Relaxed structures from a DFT study of Li on Si's site in Si2ON2 (Cmc21)

They can include metastable forms and reference structures, such as a clean host or a free molecule. Learned potentials proposed many of the starting structures, and made any amorphous part.

A periodic cell (LiN64O32Si63, charge +3), relaxed in r2SCAN:
160
Lattice="-8.8846 0 9.712 8.8846 0 9.712 -8.8846 11.0019 0" pbc="T T T"
N -6.38 7.527 0.784
Si -2.902 1.917 2.436
Si -1.581 4.658 2.437
Si -7.29 10.184 2.377
Si -6.007 7.389 2.456
O -8.849 9.878 2.544
O -4.439 7.081 2.71
N 1.948 0.649 3.215
N -1.933 0.693 3.181
N -2.529 3.439 3.19
N -6.941 6.153 3.212
N -6.389 8.933 3.166
Si -1.572 6.325 4.849
Si -11.739 9.083 4.848
Si -1.598 0.826 4.855
Si 1.524 0.779 4.926
Si -6.031 3.513 4.916
Si -2.893 3.576 4.866
Si -7.322 6.306 4.871
Si -6.02 9.048 4.867
O -0.02 1.162 5.117
O -4.455 9.382 5.115
O -4.473 3.872 5.172
O -8.879 6.645 5.156
N 2.518 2.023 5.604
N -2.527 2.059 5.615
N -6.989 4.777 5.636
N -1.955 4.82 5.603
N -2.487 7.569 5.609
N -10.816 10.316 5.613
N -6.969 10.266 5.636
N -6.371 7.515 5.656
N -6.425 2.019 5.759
Si -2.838 1.927 7.294
Si 2.877 1.86 7.312
Si -7.391 4.587 7.251
Si 1.562 4.61 7.32
Si -1.554 4.681 7.267
Si -11.76 7.431 7.274
Si -5.919 7.375 7.314
Si -2.801 7.433 7.288
Si -7.326 10.104 7.322
Si -10.458 10.165 7.284
Si -1.575 10.207 7.306
Si -5.975 1.878 7.416
O 4.445 1.553 7.52
O -0.005 4.294 7.53
O -4.414 1.632 7.646
O -4.369 7.058 7.563
O -8.897 9.801 7.56
O -8.934 4.351 7.66
N -1.921 0.681 8.035
N -2.486 3.449 8.019
N -10.85 6.187 8.036
N -1.885 6.19 8.04
N -11.402 8.935 8.04
N -2.478 8.942 8.04
N 1.962 0.61 8.064
N -6.509 3.358 8.122
N 2.484 3.364 8.062
N 1.957 6.106 8.072
N -6.426 8.824 8.087
N -6.649 5.934 8.229
N -6.714 0.468 8.337
Si -5.86 4.412 9.292
Li -8.518 3.068 9.362
N -6.747 0.527 9.662
Si -1.552 0.83 9.703
Si 1.584 0.801 9.743
Si 7.355 0.9 9.735
Si 2.856 3.545 9.743
Si -2.806 3.619 9.682
Si 5.958 3.571 9.731
Si -10.509 6.327 9.706
Si 1.57 6.274 9.741
Si -1.545 6.354 9.719
Si -14.834 8.945 9.669
Si -11.737 9.081 9.717
Si -2.848 9.105 9.713
O -4.415 4.061 9.828
Si -7.37 6.402 9.817
O -8.921 6.72 9.85
Si -6.004 9.072 9.754
O -4.435 9.392 9.948
O 0.013 1.148 9.971
O -8.945 1.439 9.99
O 4.406 3.973 9.968
O 0.022 6.671 9.985
O -13.321 9.396 9.962
N -15.727 10.357 10.322
N -2.486 2.103 10.436
N -1.93 10.353 10.446
N 2.516 2.033 10.51
N 6.256 2.057 10.467
N -10.792 4.792 10.452
N -6.99 4.83 10.495
N -1.917 4.84 10.475
N 1.91 4.77 10.507
N -11.402 7.567 10.477
N -6.381 7.567 10.534
N -2.487 7.583 10.465
N -10.832 10.333 10.473
N -6.942 10.294 10.51
Si -2.801 1.94 12.107
Si -2.843 7.442 12.142
Si -10.461 10.171 12.148
Si -1.566 10.203 12.106
O -4.429 1.546 12.175
Si 2.865 1.883 12.192
Si 1.557 4.628 12.184
Si -7.312 4.66 12.181
Si -1.57 4.686 12.153
Si -11.755 7.424 12.156
Si -5.99 7.42 12.209
Si -7.319 10.151 12.187
O -8.876 4.314 12.378
O -0.017 4.319 12.442
O -4.417 7.105 12.407
O -8.896 9.837 12.409
O 4.429 1.576 12.481
Si -5.912 1.873 12.529
N -1.943 0.693 12.9
N -6.355 3.421 12.923
N -2.539 3.445 12.886
N -6.917 6.148 12.925
N -10.804 6.184 12.883
N -1.923 6.194 12.903
N -11.403 8.943 12.9
N -2.462 8.95 12.891
N 1.947 0.644 12.968
N 2.464 3.381 12.965
N -6.401 8.913 12.958
Si -1.574 0.824 14.584
Si 1.564 0.784 14.637
Si -6.008 3.584 14.65
Si -2.862 3.573 14.576
Si -7.32 6.309 14.593
Si -1.568 6.335 14.576
Si -11.754 9.079 14.58
Si -5.996 9.059 14.621
O -4.439 3.898 14.835
O -8.884 6.638 14.823
O -4.428 9.395 14.833
O -0.002 1.131 14.862
N -2.506 2.068 15.323
N -1.928 4.811 15.327
N -6.369 7.525 15.337
N -2.494 7.572 15.32
N -10.827 10.319 15.335
N -6.959 4.794 15.354
N -6.913 10.3 15.429
Si -2.875 1.907 17.004
Si -1.652 4.68 17.01
Si -5.996 7.305 16.99
Si -7.302 10.035 17.07
O -4.427 7.037 17.246
O -8.874 9.909 17.313
N -1.934 0.704 17.757
N -2.537 3.429 17.763
N -6.379 8.799 17.756

A periodic cell (LiN32O16Si31, charge +3), relaxed in HSE06:
80
Lattice="8.8846 -5.5009 0 -8.8846 -5.5009 0 0 -5.5009 -9.712" pbc="T T T"
Si 7.404 -10.093 -9.701
O 4.475 -12.438 -9.625
Si 1.506 -10.138 -9.616
O -0.034 -9.792 -9.607
O -4.456 -12.571 -9.507
O -0.029 -15.067 -9.439
N -6.854 -11.654 -9.116
N -2.602 -14.449 -8.976
N -1.922 -11.685 -8.983
N 6.982 -11.641 -8.989
N -2.5 -8.886 -8.999
N 1.918 -11.676 -8.908
N 2.47 -8.943 -8.879
Si -1.574 -11.84 -7.293
Si 6.006 -9.075 -7.295
Si -2.78 -9.046 -7.324
Si -1.555 -6.288 -7.329
Si 1.592 -6.321 -7.334
Si 1.579 -11.844 -7.219
O -4.414 -9.42 -7.227
Si 2.884 -9.1 -7.204
O 0.038 -6.628 -7.158
O 0.012 -12.168 -7.054
O 4.441 -9.408 -6.979
Si -5.892 -9.121 -6.862
N -1.923 -10.311 -6.555
N -2.469 -7.549 -6.553
N -2.517 -13.058 -6.538
N -6.922 -10.354 -6.503
N 6.95 -10.308 -6.538
N 2.474 -7.569 -6.511
N 2.504 -13.092 -6.44
N 1.987 -10.365 -6.445
Si -1.554 -10.19 -4.871
Si -2.819 -7.435 -4.871
Si 5.995 -7.415 -4.863
Si -1.607 -4.66 -4.868
Si 1.582 -10.216 -4.776
Si 2.857 -7.467 -4.82
Si 1.504 -4.713 -4.818
Si -5.976 -7.432 -4.737
O 0.019 -9.91 -4.585
O -4.406 -7.162 -4.588
O 4.41 -7.101 -4.584
O -0.026 -4.328 -4.586
N -1.94 -11.689 -4.115
N -6.355 -9.027 -4.083
N -2.445 -8.932 -4.12
N 6.345 -8.934 -4.116
N -1.924 -6.183 -4.111
N 1.88 -6.228 -4.08
N 2.007 -11.704 -3.967
N 2.463 -8.965 -3.975
Si 1.487 -6.454 -2.458
Si -2.78 -9.105 -2.445
Si -1.647 -6.316 -2.434
Si 7.341 -6.303 -2.443
Si 2.997 -3.754 -2.43
Si -2.862 -3.546 -2.443
Si 2.901 -9.135 -2.309
Si -7.294 -6.516 -2.339
O -4.343 -9.52 -2.204
O 0.026 -12.158 -2.138
O 4.457 -9.354 -2.089
O -0.052 -6.643 -2.054
N -1.862 -10.308 -1.683
N -6.413 -7.814 -1.658
N -2.506 -7.582 -1.677
N 6.424 -7.551 -1.707
N -1.985 -4.815 -1.698
N 2.352 -7.675 -1.579
N 2.254 -5.124 -1.479
N -6.69 -5.081 -1.375
Li 0.375 -7.956 -0.361
Si 3.023 -6.618 -0.418
N -6.735 -5.007 -0.069
Si -2.88 -7.439 -0.001
Si -1.625 -4.661 -0.039
Si 2.929 -2.054 -0.038
Si -2.798 -1.855 -0.049

A periodic cell (LiN32O16Si31, charge +2, net moment 1 μB), relaxed in HSE06:
80
Lattice="8.8846 -5.5009 0 -8.8846 -5.5009 0 0 -5.5009 -9.712" pbc="T T T"
Si -1.501 -10.173 -9.664
Si 7.294 -10.101 -9.658
Si -2.778 -7.42 -9.673
O -0.149 -15.01 -9.553
Si -2.838 -12.902 -9.631
O 4.495 -12.653 -9.461
O -4.452 -12.524 -9.523
O 0.087 -9.903 -9.405
N -6.23 -9.164 -9.191
N 1.863 -11.917 -9.024
N 2.696 -9.184 -9.003
N -1.873 -11.698 -8.908
N 6.961 -11.655 -8.916
N -2.407 -8.93 -8.916
N 6.207 -8.936 -8.906
Si 1.552 -11.949 -7.292
Si -6.007 -9.23 -7.342
Si 2.919 -9.21 -7.261
Si -2.846 -9.09 -7.261
Si 1.548 -6.492 -7.342
Si -1.571 -6.345 -7.254
Si -1.584 -11.846 -7.203
O -4.43 -9.457 -7.154
Si 5.998 -9.107 -7.218
O -0.014 -12.216 -7.015
O -0.016 -6.748 -7.007
O 4.457 -9.498 -6.89
N -6.91 -10.461 -6.609
N -6.416 -7.71 -6.576
N -2.521 -13.084 -6.482
N 1.952 -10.45 -6.534
N -1.967 -10.335 -6.466
N 6.966 -10.336 -6.497
N 2.488 -7.71 -6.542
N -2.517 -7.586 -6.485
Si -6.035 -7.468 -4.875
Si 2.878 -7.527 -4.884
Si 1.583 -4.782 -4.941
Si 1.532 -10.256 -4.848
Si -1.619 -10.173 -4.789
Si -2.903 -7.426 -4.821
Si 6.023 -7.447 -4.805
Si -1.541 -4.698 -4.838
O -0.026 -9.862 -4.594
O 4.431 -7.193 -4.563
O -4.484 -7.094 -4.617
O 0.046 -4.415 -4.62
N -6.348 -9.035 -4.169
N 1.927 -6.279 -4.156
N 2.497 -9.032 -4.09
N 6.476 -8.939 -4.063
N -1.941 -6.205 -4.057
N -1.973 -11.683 -4.044
N 1.928 -11.737 -4.012
N -2.608 -8.949 -4.014
Si 3.02 -9.076 -2.473
Si 1.574 -6.412 -2.498
Si 2.704 -3.629 -2.505
Si -1.55 -6.346 -2.398
Si 7.269 -6.265 -2.369
Si -2.744 -3.585 -2.396
Si -2.927 -9.038 -2.323
Si -7.325 -6.316 -2.302
O 4.556 -9.412 -2.18
O -0.014 -11.85 -2.08
O 0.025 -6.775 -2.1
O -4.609 -9.064 -1.805
N 2.559 -7.601 -1.738
N 1.932 -4.921 -1.712
N -2.165 -10.344 -1.59
N -6.564 -7.678 -1.631
N -2.453 -7.561 -1.588
N 6.486 -7.595 -1.623
N -1.84 -4.833 -1.63
N 2.236 -10.316 -1.439
Si 3.38 -2.568 -0.371
Li 0.09 -7.772 -0.221
Si 2.978 -7.49 -0.098
N -6.653 -4.727 -0.13
Si 1.603 -4.826 -0.016

A periodic cell (LiN32O16Si31, charge +1), relaxed in HSE06:
80
Lattice="8.8846 -5.5009 0 -8.8846 -5.5009 0 0 -5.5009 -9.712" pbc="T T T"
Si -3.02 -12.933 -9.68
Si 1.6 -10.308 -9.666
Si -1.54 -10.216 -9.696
O -0.163 -14.959 -9.527
O 4.514 -12.64 -9.48
O -4.573 -12.511 -9.393
O 0.041 -9.989 -9.391
Si 2.75 -7.514 -9.442
N -6.217 -9.135 -9.167
N 1.894 -11.905 -8.971
N -1.956 -11.745 -8.97
N 6.978 -11.64 -8.988
N 6.158 -8.954 -8.95
N -2.405 -8.931 -8.966
N 2.578 -9.154 -8.869
Si 1.697 -6.559 -7.432
Si 1.543 -11.989 -7.257
Si -1.618 -11.876 -7.273
Si -5.976 -9.234 -7.324
Si -2.793 -9.074 -7.3
Si 5.985 -9.135 -7.263
Si -1.487 -6.328 -7.342
O -4.386 -9.385 -7.156
Si 2.907 -9.281 -7.183
O 0.09 -6.707 -7.24
O -0.042 -12.249 -7.088
O 4.465 -9.562 -6.871
N -6.804 -10.526 -6.611
N 7.001 -10.343 -6.552
N -2.547 -13.103 -6.518
N 1.975 -10.529 -6.452
N -1.936 -10.351 -6.526
N -6.451 -7.757 -6.528
N 2.484 -7.77 -6.471
N -2.404 -7.578 -6.543
Si -2.841 -7.435 -4.885
Si 1.628 -4.773 -4.923
Si -1.523 -4.707 -4.884
Si 1.579 -10.295 -4.788
Si -1.575 -10.193 -4.846
Si -6.013 -7.511 -4.831
Si 2.869 -7.525 -4.835
Si 6.024 -7.458 -4.835
O -4.438 -7.152 -4.707
O 0.065 -4.432 -4.707
O 0.015 -9.926 -4.601
O 4.437 -7.205 -4.553
N -1.953 -11.697 -4.09
N -6.413 -9.001 -4.064
N 6.483 -8.953 -4.1
N -2.494 -8.936 -4.098
N 1.935 -6.266 -4.11
N -1.924 -6.202 -4.09
N 2.496 -9.03 -4.046
N 2.015 -11.747 -3.944
Si -2.932 -9.064 -2.428
Si 3.015 -9.047 -2.437
Si -1.587 -6.364 -2.413
Si 1.562 -6.365 -2.447
Si 7.3 -6.256 -2.409
Si -2.742 -3.579 -2.43
Si 2.791 -3.586 -2.355
Si -7.286 -6.341 -2.257
O 4.556 -9.384 -2.178
O -4.512 -9.309 -2.171
O 0.013 -11.881 -2.107
O -0.001 -6.76 -2.084
N -2.075 -10.31 -1.66
N 2.55 -7.575 -1.71
N 6.493 -7.583 -1.671
N -1.86 -4.836 -1.665
N -2.562 -7.555 -1.641
N 1.93 -4.892 -1.637
N 2.227 -10.283 -1.414
N -6.548 -7.636 -1.448
Li -0.023 -7.684 -0.098
Si 2.984 -7.461 -0.077
N -6.661 -4.683 -0.111
Si 7.291 -4.565 0.001
Si -2.766 -1.911 -0.007

A periodic cell (LiN32O16Si31, net moment 3 μB), relaxed in HSE06:
80
Lattice="8.8846 -5.5009 0 -8.8846 -5.5009 0 0 -5.5009 -9.712" pbc="T T T"
Si -2.903 -12.909 -9.7
Si -1.576 -10.171 -9.701
Si 7.329 -10.099 -9.652
O 4.464 -12.57 -9.555
O -4.479 -12.522 -9.487
O 0.004 -9.863 -9.467
O -0.118 -15.206 -9.231
N -2.655 -14.425 -8.958
N 1.929 -11.724 -8.969
N 2.528 -8.997 -8.975
N -2.483 -8.914 -8.951
N 2.67 -14.398 -8.929
N -1.969 -11.672 -8.943
N 6.902 -11.654 -8.948
N 1.965 -6.295 -8.935
Si 1.563 -11.855 -7.288
Si -1.575 -11.829 -7.276
Si -2.834 -9.064 -7.275
Si 2.857 -9.094 -7.28
Si 5.978 -9.063 -7.276
Si -1.585 -6.294 -7.3
Si 1.556 -6.335 -7.263
Si -5.975 -9.085 -7.241
O -0.01 -6.648 -7.066
O -0.005 -12.163 -7.044
O -4.408 -9.417 -7.032
O 4.414 -9.39 -6.972
N -2.505 -13.057 -6.516
N 2.49 -13.089 -6.524
N -6.906 -10.337 -6.531
N -1.92 -10.31 -6.519
N 1.931 -10.34 -6.545
N 6.905 -10.307 -6.521
N -2.482 -7.556 -6.521
N 2.474 -7.586 -6.524
Si 1.578 -10.197 -4.869
Si -6.012 -7.449 -4.867
Si -2.865 -7.414 -4.852
Si 2.877 -7.431 -4.87
Si -1.584 -4.663 -4.861
Si 1.567 -4.69 -4.865
Si -1.56 -10.159 -4.843
Si 6.02 -7.406 -4.844
O 0.018 -9.85 -4.593
O -4.446 -7.117 -4.617
O 4.441 -7.095 -4.606
O -0.001 -4.361 -4.638
N 1.911 -11.737 -4.156
N -1.954 -11.659 -4.084
N -6.384 -8.96 -4.112
N -2.476 -8.913 -4.087
N 2.521 -8.948 -4.132
N 6.405 -8.913 -4.09
N -1.966 -6.161 -4.09
N 1.935 -6.201 -4.115
Si 2.922 -9.06 -2.475
Si -7.313 -6.387 -2.482
Si -2.857 -9.074 -2.411
Si -1.589 -6.325 -2.421
Si 1.551 -6.349 -2.449
Si 7.313 -6.286 -2.408
Si -2.833 -3.561 -2.419
Si 2.88 -3.62 -2.448
O 0.008 -12.11 -2.194
O -4.437 -9.412 -2.197
O 4.472 -9.382 -2.166
O -0.016 -6.658 -2.199
N 2.048 -10.378 -1.803
N -6.4 -7.607 -1.69
N -2.523 -7.551 -1.662
N 2.481 -7.588 -1.697
N 6.432 -7.564 -1.667
N -1.937 -4.814 -1.661
N 1.946 -4.85 -1.683
N -1.937 -10.295 -1.645
Si 2.902 -7.393 -0.037
Si 1.564 -4.711 -0.011
Li -7.429 -4.636 -0.033
Si 2.891 -1.999 -0.025
Si -2.84 -1.898 -0.003

A periodic cell (LiN32O16Si31, charge -1, net moment 2 μB), relaxed in HSE06:
80
Lattice="8.8846 -5.5009 0 -8.8846 -5.5009 0 0 -5.5009 -9.712" pbc="T T T"
Li 1.421 -15.523 -9.701
Si 2.912 -12.982 -9.704
Si -2.912 -12.911 -9.702
Si -1.583 -10.167 -9.691
O 4.46 -12.456 -9.611
Si 7.291 -10.113 -9.649
O -4.481 -12.503 -9.503
O 0.002 -9.861 -9.465
O -0.182 -15.185 -9.209
N 1.943 -11.72 -8.971
N 2.517 -8.972 -8.972
N -6.132 -8.93 -8.951
N 6.179 -8.936 -8.966
N 1.937 -6.271 -8.953
N -1.965 -11.682 -8.944
N 6.9 -11.673 -8.949
N -2.516 -8.92 -8.946
Si 1.577 -11.874 -7.303
Si -1.563 -11.834 -7.279
Si -5.944 -9.084 -7.338
Si -2.854 -9.072 -7.259
Si 2.842 -9.091 -7.277
Si 5.964 -9.069 -7.278
Si -1.575 -6.298 -7.306
Si 1.568 -6.308 -7.271
O -0.001 -6.634 -7.065
O 0.001 -12.172 -7.041
O 4.402 -9.385 -6.955
O -4.39 -9.408 -6.895
N -2.502 -13.064 -6.522
N 2.508 -13.091 -6.537
N -6.873 -10.335 -6.535
N -1.902 -10.315 -6.523
N 1.925 -10.343 -6.544
N 6.896 -10.313 -6.523
N -2.458 -7.561 -6.516
N 2.461 -7.585 -6.522
Si 1.584 -10.209 -4.868
Si -6.001 -7.459 -4.889
Si -2.857 -7.419 -4.854
Si 2.868 -7.434 -4.867
Si -1.571 -4.67 -4.868
Si 1.592 -4.688 -4.884
Si -1.556 -10.169 -4.846
Si 6.021 -7.417 -4.849
O 0.012 -4.371 -4.658
O 0.02 -9.868 -4.585
O -4.435 -7.121 -4.609
O 4.441 -7.117 -4.614
N 1.927 -11.743 -4.154
N -1.961 -11.667 -4.086
N -6.386 -8.952 -4.106
N 2.511 -8.951 -4.125
N -2.464 -8.918 -4.085
N 6.421 -8.92 -4.092
N -1.956 -6.166 -4.087
N 1.948 -6.195 -4.107
Si 2.914 -9.058 -2.456
Si -7.312 -6.378 -2.481
Si -2.858 -9.078 -2.414
Si -1.576 -6.327 -2.417
Si 1.575 -6.348 -2.433
Si 7.306 -6.301 -2.408
Si -2.836 -3.572 -2.422
Si 2.872 -3.61 -2.445
O 0.003 -12.122 -2.215
O -4.44 -9.398 -2.204
O 4.471 -9.404 -2.199
O -0.003 -6.653 -2.2
N 2.003 -10.359 -1.793
N -6.399 -7.595 -1.689
N -2.511 -7.559 -1.662
N 2.497 -7.585 -1.695
N 6.434 -7.581 -1.666
N -1.939 -4.821 -1.656
N 1.94 -4.834 -1.679
N -1.958 -10.312 -1.647
Si 1.574 -4.72 0.001
Si 2.88 -1.97 -0.02
Si -2.883 -1.896 -0.003

A periodic cell (LiN32O16Si31, charge -2, net moment 1 μB), relaxed in HSE06:
80
Lattice="8.8846 -5.5009 0 -8.8846 -5.5009 0 0 -5.5009 -9.712" pbc="T T T"
Si 2.907 -12.982 -9.709
Si -2.913 -12.918 -9.707
Si -1.589 -10.166 -9.702
Si 1.577 -10.216 -9.71
Si 7.307 -10.118 -9.658
O 4.46 -12.456 -9.588
O -4.478 -12.512 -9.51
O -0.004 -9.866 -9.474
O -0.172 -15.177 -9.216
N -1.967 -11.682 -8.95
N 1.95 -11.709 -8.961
N 2.51 -8.963 -8.964
N 6.186 -8.943 -8.97
N -6.932 -11.763 -8.932
N 6.908 -11.677 -8.95
N -6.146 -8.917 -8.931
N -2.517 -8.92 -8.946
Si 1.588 -11.863 -7.292
Si -1.558 -11.835 -7.286
Si -5.952 -9.074 -7.326
Si -2.858 -9.073 -7.26
Si 2.839 -9.082 -7.269
Si 5.968 -9.07 -7.284
Si -1.57 -6.301 -7.307
Si 1.58 -6.307 -7.263
O 0.005 -12.164 -7.05
O 0.005 -6.63 -7.064
O 4.406 -9.375 -6.961
O -4.393 -9.401 -6.889
N -2.487 -13.07 -6.526
N 2.504 -13.089 -6.521
N -6.871 -10.331 -6.524
N -1.91 -10.319 -6.529
N 1.933 -10.338 -6.535
N 6.894 -10.317 -6.524
N -2.453 -7.564 -6.516
N 2.47 -7.576 -6.512
Si -1.544 -10.172 -4.851
Si -6.02 -7.453 -4.867
Si -2.862 -7.427 -4.853
Si 2.885 -7.444 -4.854
Si 6.031 -7.413 -4.852
Si -1.573 -4.672 -4.865
Si 1.599 -4.696 -4.871
Si 1.602 -10.201 -4.838
O 0.012 -4.391 -4.66
O 0.023 -9.852 -4.62
O -4.438 -7.136 -4.614
O 4.459 -7.088 -4.637
N 1.918 -11.746 -4.152
N -1.947 -11.667 -4.091
N -6.387 -8.959 -4.1
N -2.461 -8.926 -4.089
N 2.544 -8.946 -4.137
N 6.425 -8.917 -4.096
N -1.966 -6.169 -4.09
N 1.961 -6.198 -4.099
Si -2.856 -9.092 -2.416
Si 2.838 -9.131 -2.42
Si 1.591 -6.362 -2.423
Si -7.311 -6.294 -2.442
Si -1.577 -6.327 -2.419
Si 7.336 -6.322 -2.409
Si -2.869 -3.566 -2.425
Si 2.858 -3.595 -2.432
O 0.001 -12.216 -2.234
O -4.441 -9.387 -2.209
O 4.455 -9.365 -2.219
O -0.003 -6.632 -2.212
N 1.915 -10.332 -1.838
N -1.955 -10.328 -1.652
N -6.422 -7.604 -1.683
N -2.497 -7.571 -1.663
N 2.504 -7.583 -1.686
N 6.426 -7.58 -1.667
N -1.958 -4.822 -1.662
N 1.951 -4.842 -1.672
Li 1.438 -10.035 -0.033
Si 2.87 -1.956 -0.035
Si -2.886 -1.893 -0.01

A periodic cell (LiN32O16Si31, charge -3), relaxed in HSE06:
80
Lattice="8.8846 -5.5009 0 -8.8846 -5.5009 0 0 -5.5009 -9.712" pbc="T T T"
Si 2.929 -12.972 -9.706
Si -2.949 -12.919 -9.706
Si -1.582 -10.164 -9.695
Si 1.6 -10.215 -9.706
Li -7.403 -10.103 -9.709
Si -2.863 -7.369 -9.709
Si 2.789 -7.411 -9.701
O 4.484 -12.412 -9.582
Si 7.343 -10.087 -9.648
O -4.499 -12.533 -9.523
O 0.005 -9.884 -9.471
O -0.151 -15.069 -9.241
N -1.984 -11.679 -8.952
N 1.942 -11.724 -8.966
N 2.57 -9.012 -8.978
N -6.086 -8.912 -8.953
N 6.177 -8.946 -8.967
N 1.806 -6.352 -8.955
N 6.964 -11.663 -8.943
N -2.508 -8.907 -8.944
Si 1.56 -6.325 -7.351
Si 1.592 -11.876 -7.296
Si -1.563 -11.832 -7.291
Si -5.955 -9.101 -7.344
Si -2.862 -9.065 -7.26
Si 2.837 -9.086 -7.284
Si 5.956 -9.066 -7.282
Si -1.548 -6.29 -7.282
O 0.001 -12.163 -7.055
O -4.39 -9.409 -6.88
O 4.405 -9.377 -6.934
O -0.012 -6.586 -6.905
N -2.495 -13.061 -6.526
N 2.5 -13.108 -6.525
N 1.938 -10.354 -6.537
N -6.878 -10.345 -6.543
N -1.902 -10.31 -6.533
N 6.882 -10.303 -6.515
N -2.474 -7.551 -6.522
N 2.452 -7.593 -6.524
Si -1.541 -10.166 -4.854
Si -6.028 -7.469 -4.87
Si -2.866 -7.422 -4.855
Si 2.866 -7.449 -4.879
Si 6.019 -7.404 -4.853
Si -1.573 -4.662 -4.862
Si 1.597 -4.71 -4.898
Si 1.612 -10.211 -4.84
O 0.011 -4.381 -4.652
O 0.028 -9.859 -4.624
O -4.443 -7.144 -4.613
O 4.447 -7.086 -4.642
N 1.918 -11.756 -4.152
N -1.958 -11.657 -4.09
N -6.383 -8.977 -4.106
N 2.552 -8.953 -4.14
N -2.451 -8.916 -4.088
N 6.421 -8.905 -4.089
N -1.975 -6.16 -4.085
N 1.949 -6.207 -4.105
Si -2.85 -9.093 -2.413
Si 2.833 -9.13 -2.418
Si 1.597 -6.359 -2.427
Si -7.302 -6.307 -2.43
Si -1.578 -6.325 -2.415
Si 7.343 -6.318 -2.41
Si -2.87 -3.561 -2.417
Si 2.864 -3.588 -2.429
O 0.001 -12.233 -2.258
O -4.431 -9.413 -2.227
O 4.456 -9.374 -2.213
O -0.002 -6.633 -2.215
N 1.888 -10.322 -1.851
N -6.398 -7.602 -1.69
N -2.503 -7.569 -1.664
N 2.526 -7.574 -1.691
N 6.422 -7.569 -1.662
N -1.95 -4.815 -1.658
N 1.95 -4.843 -1.677
N -1.932 -10.321 -1.645

A periodic cell (LiN32O16Si31, charge -2, net moment 1 μB), relaxed in HSE06:
80
Lattice="8.8846 -5.5009 0 -8.8846 -5.5009 0 0 -5.5009 -9.712" pbc="T T T"
Si 2.917 -12.985 -9.708
Si -2.923 -12.912 -9.707
Si -1.587 -10.164 -9.7
Si 7.309 -10.102 -9.655
O 4.467 -12.441 -9.577
O -4.487 -12.5 -9.502
O -0.001 -9.871 -9.467
O -0.182 -15.123 -9.204
N 1.946 -11.719 -8.964
N 6.932 -11.672 -8.954
N 2.513 -8.969 -8.966
N 6.167 -8.941 -8.973
N -1.973 -11.678 -8.95
N -6.119 -8.93 -8.941
N -2.514 -8.914 -8.946
N 1.911 -6.289 -8.941
Si 1.584 -11.87 -7.294
Si -1.561 -11.832 -7.286
Si -5.944 -9.078 -7.329
Si -2.854 -9.066 -7.259
Si 2.839 -9.089 -7.27
Si 5.963 -9.067 -7.284
Si -1.565 -6.293 -7.304
Si 1.579 -6.313 -7.26
O 0.001 -12.168 -7.051
O 4.405 -9.383 -6.955
O 0.004 -6.623 -7.033
O -4.387 -9.396 -6.879
N -2.497 -13.063 -6.527
N 2.502 -13.095 -6.524
N -6.864 -10.336 -6.53
N -1.903 -10.312 -6.53
N 1.928 -10.344 -6.539
N 6.895 -10.309 -6.524
N -2.455 -7.555 -6.518
N 2.472 -7.583 -6.514
Si -1.542 -10.165 -4.851
Si -6.019 -7.458 -4.87
Si -2.862 -7.42 -4.854
Si 2.885 -7.45 -4.854
Si 6.03 -7.407 -4.851
Si -1.571 -4.664 -4.866
Si 1.602 -4.701 -4.876
Si 1.601 -10.205 -4.84
O 0.016 -4.385 -4.667
O 0.025 -9.847 -4.616
O -4.439 -7.13 -4.615
O 4.457 -7.085 -4.631
N 1.915 -11.751 -4.155
N -1.947 -11.661 -4.091
N -6.378 -8.968 -4.105
N 2.551 -8.955 -4.138
N -2.46 -8.918 -4.089
N 6.428 -8.91 -4.095
N -1.964 -6.162 -4.09
N 1.953 -6.206 -4.102
Si -2.853 -9.088 -2.416
Si 2.845 -9.136 -2.42
Si 1.59 -6.368 -2.423
Si -7.31 -6.303 -2.444
Si -1.577 -6.323 -2.418
Si 7.339 -6.318 -2.409
Si -2.865 -3.562 -2.424
Si 2.865 -3.603 -2.435
O 0.002 -12.226 -2.232
O -4.435 -9.403 -2.21
O 4.461 -9.378 -2.215
O -0.004 -6.642 -2.208
N 1.916 -10.338 -1.839
N -1.938 -10.317 -1.652
N -6.411 -7.61 -1.69
N -2.51 -7.562 -1.664
N 2.511 -7.588 -1.686
N 6.418 -7.571 -1.668
N -1.947 -4.814 -1.662
N 1.95 -4.847 -1.674
Li 1.417 -10.01 -0.05
Si 1.578 -4.721 0.001
Si 2.867 -1.96 -0.038
Si -2.879 -1.884 -0.007
